Cu2AlSn (P-6m2)

Cu2AlSn was derived from Au2AlSn (P-6m2; itself made from SnCu by substitution) by replacing Au by Cu.

PBEsol: plane-wave DFT (GPAW), gave the structure
LDA: plane-wave DFT (VASP), relaxed for itself

Computing times, on virtual CPUs of a shared server
Method | k-points | One run
PBEsol (GPAW) | 10×10×6 | 56 s on 2 CPUs
LDA (VASP) | 10×10×6 | not given
One run is the wall time to compute the 4-atom cell from scratch, at fixed geometry with those k-points, plus any analysis of its bands, orbitals and charges, which differs between methods.

The density of states is a broadened average over interpolated bands, and can be 20% or more from the value at the Fermi level itself. The orbitals' densities at the program's own Fermi level add up to more than the PBEsol density of states. Two such values in three are over 10% too low, and some by half. The Fermi velocity is from interpolated bands, which at times puts it 10 to 20% too low.

The crystal is hexagonal (P-6m2). Its primitive cell in extended XYZ format, in Å:
4
Lattice="3.9214 0 0 -1.9607 3.3961 0 0 0 4.9863" pbc="T T T"
Al 0 0 0
Sn 0 2.264 2.493
Cu 1.961 1.132 3.79
Cu 1.961 1.132 1.196

Property | Method and value
Formation energy (eV/atom) | PBEsol gives −0.053, LDA gives −0.064
Volume per atom (Å³) | PBEsol gives 16.60, LDA gives 16.13
Density of states at E_F (states/eV per atom) | PBEsol gives 0.30, LDA gives 0.30
Mean Fermi velocity (10⁵ m/s) | PBEsol gives 10.7, LDA gives 10.9

It has no band gap in PBEsol. The machine-learned potential SevenNet-l3i5 has no result, as it relaxes the parent to another structure.